Relaxed structures: FeSe

A uniaxial stress strained a sheet of FeSe along a shortest lattice vector. Positive strain is tensile. The atoms and the rest of the lattice relaxed, so that the only stress is the imposed one.

A sheet of FeSe, -2% uniaxial strain along a shortest lattice vector, relaxed in PBE (GPAW) (doubtful):
4
Lattice="3.6089 0 0 0 3.7126 0 0 0 15.807" pbc="T T F"
Se 0 1.856 6.495
Fe 0 0 7.884
Fe 1.804 1.856 7.923
Se 1.804 0 9.312

A sheet of FeSe, -1% uniaxial strain along a shortest lattice vector, relaxed in PBE (GPAW) (doubtful):
4
Lattice="3.6457 0 0 0 3.6975 0 0 0 15.807" pbc="T T F"
Se 0 1.849 6.5
Fe 0 0 7.893
Fe 1.823 1.849 7.914
Se 1.823 0 9.307

A sheet of FeSe, +1% uniaxial strain along a shortest lattice vector, relaxed in PBE (GPAW) (doubtful):
4
Lattice="3.7194 0 0 0 3.6686 0 0 0 15.807" pbc="T T F"
Se 0 1.834 6.513
Fe 0 0 7.914
Fe 1.86 1.834 7.893
Se 1.86 0 9.294

A sheet of FeSe, +2% uniaxial strain along a shortest lattice vector, relaxed in PBE (GPAW) (doubtful):
4
Lattice="3.7562 0 0 0 3.6556 0 0 0 15.807" pbc="T T F"
Se 0 1.828 6.52
Fe 0 0 7.924
Fe 1.878 1.828 7.883
Se 1.878 0 9.287

A sheet of FeSe, +2% uniaxial strain along a shortest lattice vector, other dimensions held, relaxed in PBE (GPAW) (doubtful):
4
Lattice="3.7562 0 0 0 3.6825 0 0 0 15.807" pbc="T T F"
Se 0 1.841 6.527
Fe 0 0 7.919
Fe 1.878 1.841 7.888
Se 1.878 0 9.28
